Computed properties of Hf2Sn2Te3S5 (P1)

Hf2Sn2Te3S5 was built from HfSnS4 (P-1) by replacing 37.5% of the S by Te in an ordered pattern.

Method
Our DFT code relaxed the cell in r2SCAN+D3(BJ), with our DFT code's soft PAW datasets, plane waves to 500 eV, Gaussian smearing of 0.1 eV. That geometry also served for the hybrid HSE06+D3(BJ) (our DFT code) and the hybrid HSE12s (our DFT code). A copy was also relaxed with rVV10 (our DFT code).

Computing times, on virtual CPUs of a shared Intel Xeon server
Method | k-points | One run
r2SCAN+D3(BJ) (our DFT code) | 6×5×5 | 10 min on 12 CPUs
r2SCAN+D3(BJ) (VASP) | 6×5×5 | not given
rVV10 (our DFT code) | 6×5×5 | 3.4 min on 6 CPUs
r2SCAN (our DFT code) | 6×5×5 | 13 min on 2 CPUs
HSE12s (our DFT code) | 6×5×5 | 6.7 min on 12 CPUs
HSE06+D3(BJ) (our DFT code) | 6×5×5 | 5.4 min on 12 CPUs
One run is the wall time to compute the 12-atom cell from scratch, at fixed geometry with those k-points, plus any analysis of its bands, orbitals and charges, which differs between methods.

Spin-orbit coupling is left out of the properties listed below, though the crystal holds Te. The formation energy's elemental references include the S8 molecule. HSE12s is a refit of the screened hybrid HSE06, with more exact exchange of half the range.

Properties
Property | Method and value
Band gap (eV) | r2SCAN+D3(BJ) gives 0.05, HSE06+D3(BJ) gives 0.21, rVV10 gives 0.00, HSE12s gives 0.17
Formation energy (eV/atom) | r2SCAN+D3(BJ) gives −0.931, rVV10 gives −0.799
Volume per atom (Å³) | r2SCAN+D3(BJ) gives 27.06, rVV10 gives 27.73

Stability
Its r2SCAN+D3(BJ) energy of mixing from HfSnS4 and HfSnTe4 in the C2/m structure is +8 meV/atom.

Structure
Triclinic, P1 (No. 1), with a = 6.661 Å, b = 7.521 Å, c = 7.650 Å, α = 60.7°, β = 88.2°, γ = 77.4°
S (0.788, 0.219, 0.649), (0.208, 0.790, 0.341), (0.198, 0.778, 0.852), (0.781, 0.710, 0.153), (0.777, 0.232, 0.121)
Te (0.707, 0.747, 0.627), (0.282, 0.275, 0.353), (0.287, 0.248, 0.891)
Sn (0.016, 0.492, 0.522), (0.996, 0.009, 0.490)
Hf (0.984, 0.988, 0.002), (0.976, 0.513, 0.000)